Crystal record: TaNbMo (I4/mmm)

This crystal was derived from TaMo2 (P4/mmm) by replacing 50% of the Mo by Nb in an ordered pattern.

Method
r2SCAN: meta-GGA DFT, gave the structure
HSE06: hybrid DFT, relaxed for itself
PBEsol: plane-wave DFT, relaxed for itself
SevenNet-0: machine-learned potential, relaxed for itself

Computing times, on virtual CPUs of a shared AMD EPYC server
Method | k-points | One run
r2SCAN | 7×7×7 | 2 min on 1 CPU
PBEsol | 7×7×7 | 64 s on 1 CPU
r2SCAN+SOC | 7×7×7 | 2 min on 2 CPUs
HSE06 | 7×7×7 | 74 s on 16 CPUs
SevenNet-0 | n/a | under 1 s on 1 CPU
One run is the wall time to compute the 12-atom cell from scratch, at fixed geometry with those k-points, plus any analysis of its bands, orbitals and charges, which differs between methods.

HSE06 tends to make a metal's bands too wide and its moments too large, so a GGA is often nearer to measurement. The density of states is a broadened average over interpolated bands, and can be 20% or more from the value at the Fermi level itself.

Structure
data_TaNbMo
_symmetry_space_group_name_H-M 'I4/mmm'
_symmetry_Int_Tables_number 139
_cell_length_a 4.573
_cell_length_b 4.573
_cell_length_c 19.638
_cell_angle_alpha 90
_cell_angle_beta 90
_cell_angle_gamma 90
loop_
_atom_site_label
_atom_site_fract_x
_atom_site_fract_y
_atom_site_fract_z
Mo1 0 0.5 0.25
Nb1 0 0 0.5
Nb2 0 0 0
Nb3 0 0 0.3294
Mo2 0 0 0.1698
Ta1 0 0.5 0.0862

Stability
At 0 K, r2SCAN finds no imaginary vibration at the zone centre. Its r2SCAN energy of mixing from TaMo2 and TaNb2 in the P4/mmm structure is +15 meV/atom.

Properties
Property | r2SCAN | HSE06 | PBEsol | SevenNet-0
Formation energy (eV/atom) | −0.066 | −0.068 | −0.067 | −0.154
Volume per atom (Å³) | 17.11 | 16.96 | 16.73 | 17.48
Bulk modulus (GPa) | n/a | n/a | 220 | 215
Density of states within 0.4 eV of E_F (states/eV per atom) | 0.91 | 0.78 | 0.92 | n/a
Shear modulus (GPa) | n/a | n/a | 73 | 23
Debye temperature from elasticity (K) | n/a | n/a | 320 | 184

It has no band gap in r2SCAN, and the states at the Fermi level are mainly Nb d, Ta d and Mo d. It has none in HSE06 either.